Relaxed structures: LaZr2Ir2

Hydrostatic pressure was applied to LaZr2Ir2. The atoms and the lattice relaxed at each pressure.

LaZr2Ir2 (I4/mmm), relaxed in optB88-vdW (VASP):
{"group": "I4/mmm", "cell": {"a": 4.558, "c": 11.062}, "sites": [["Ir", "4e", 0, 0, 0.3799], ["La", "2a", 0, 0, 0], ["Zr", "4d", 0, 0.5, 0.25]]}

LaZr2Ir2 (I4/mmm), relaxed in mBEEF (VASP):
{"group": "I4/mmm", "cell": {"a": 4.537, "c": 10.819}, "sites": [["Ir", "4e", 0, 0, 0.3808], ["La", "2a", 0, 0, 0], ["Zr", "4d", 0, 0.5, 0.25]]}

LaZr2Ir2 (I4/mmm), at 1 GPa, relaxed in r2SCAN (our DFT code):
{"group": "I4/mmm", "cell": {"a": 4.555, "c": 10.925}, "sites": [["Ir", "4e", 0, 0, 0.3807], ["La", "2a", 0, 0, 0], ["Zr", "4d", 0, 0.5, 0.25]]}

LaZr2Ir2 (I4/mmm), at 1 GPa, relaxed in PBEsol (our DFT code):
{"group": "I4/mmm", "cell": {"a": 4.513, "c": 10.832}, "sites": [["Ir", "4e", 0, 0, 0.3804], ["La", "2a", 0, 0, 0], ["Zr", "4d", 0, 0.5, 0.25]]}

LaZr2Ir2 (I4/mmm), at 1 GPa, relaxed in optB88-vdW (VASP):
{"group": "I4/mmm", "cell": {"a": 4.547, "c": 11.03}, "sites": [["Ir", "4e", 0, 0, 0.38], ["La", "2a", 0, 0, 0], ["Zr", "4d", 0, 0.5, 0.25]]}

LaZr2Ir2 (I4/mmm), at 1 GPa, relaxed in mBEEF (VASP):
{"group": "I4/mmm", "cell": {"a": 4.527, "c": 10.79}, "sites": [["Ir", "4e", 0, 0, 0.3809], ["La", "2a", 0, 0, 0], ["Zr", "4d", 0, 0.5, 0.25]]}

LaZr2Ir2 (I4/mmm), at 1 GPa, relaxed in HSE06 (our DFT code):
{"group": "I4/mmm", "cell": {"a": 4.543, "c": 10.896}, "sites": [["Ir", "4e", 0, 0, 0.3804], ["La", "2a", 0, 0, 0], ["Zr", "4d", 0, 0.5, 0.25]]}

LaZr2Ir2 (I4/mmm), at 2 GPa, relaxed in r2SCAN (our DFT code):
{"group": "I4/mmm", "cell": {"a": 4.544, "c": 10.897}, "sites": [["Ir", "4e", 0, 0, 0.3807], ["La", "2a", 0, 0, 0], ["Zr", "4d", 0, 0.5, 0.25]]}

LaZr2Ir2 (I4/mmm), at 2 GPa, relaxed in PBEsol (our DFT code):
{"group": "I4/mmm", "cell": {"a": 4.502, "c": 10.806}, "sites": [["Ir", "4e", 0, 0, 0.3805], ["La", "2a", 0, 0, 0], ["Zr", "4d", 0, 0.5, 0.25]]}

LaZr2Ir2 (I4/mmm), at 2 GPa, relaxed in optB88-vdW (VASP):
{"group": "I4/mmm", "cell": {"a": 4.536, "c": 11.001}, "sites": [["Ir", "4e", 0, 0, 0.3802], ["La", "2a", 0, 0, 0], ["Zr", "4d", 0, 0.5, 0.25]]}

LaZr2Ir2 (I4/mmm), at 2 GPa, relaxed in mBEEF (VASP):
{"group": "I4/mmm", "cell": {"a": 4.516, "c": 10.763}, "sites": [["Ir", "4e", 0, 0, 0.3809], ["La", "2a", 0, 0, 0], ["Zr", "4d", 0, 0.5, 0.25]]}

LaZr2Ir2 (I4/mmm), at 2 GPa, relaxed in HSE06 (our DFT code):
{"group": "I4/mmm", "cell": {"a": 4.533, "c": 10.868}, "sites": [["Ir", "4e", 0, 0, 0.3805], ["La", "2a", 0, 0, 0], ["Zr", "4d", 0, 0.5, 0.25]]}

LaZr2Ir2 (I4/mmm), at 3 GPa, relaxed in r2SCAN (our DFT code):
{"group": "I4/mmm", "cell": {"a": 4.534, "c": 10.87}, "sites": [["Ir", "4e", 0, 0, 0.3808], ["La", "2a", 0, 0, 0], ["Zr", "4d", 0, 0.5, 0.25]]}

LaZr2Ir2 (I4/mmm), at 3 GPa, relaxed in PBEsol (our DFT code):
{"group": "I4/mmm", "cell": {"a": 4.492, "c": 10.781}, "sites": [["Ir", "4e", 0, 0, 0.3806], ["La", "2a", 0, 0, 0], ["Zr", "4d", 0, 0.5, 0.25]]}

LaZr2Ir2 (I4/mmm), at 3 GPa, relaxed in optB88-vdW (VASP):
{"group": "I4/mmm", "cell": {"a": 4.525, "c": 10.973}, "sites": [["Ir", "4e", 0, 0, 0.3803], ["La", "2a", 0, 0, 0], ["Zr", "4d", 0, 0.5, 0.25]]}

LaZr2Ir2 (I4/mmm), at 3 GPa, relaxed in mBEEF (VASP):
{"group": "I4/mmm", "cell": {"a": 4.506, "c": 10.736}, "sites": [["Ir", "4e", 0, 0, 0.381], ["La", "2a", 0, 0, 0], ["Zr", "4d", 0, 0.5, 0.25]]}

LaZr2Ir2 (I4/mmm), at 3 GPa, relaxed in HSE06 (our DFT code):
{"group": "I4/mmm", "cell": {"a": 4.523, "c": 10.84}, "sites": [["Ir", "4e", 0, 0, 0.3805], ["La", "2a", 0, 0, 0], ["Zr", "4d", 0, 0.5, 0.25]]}
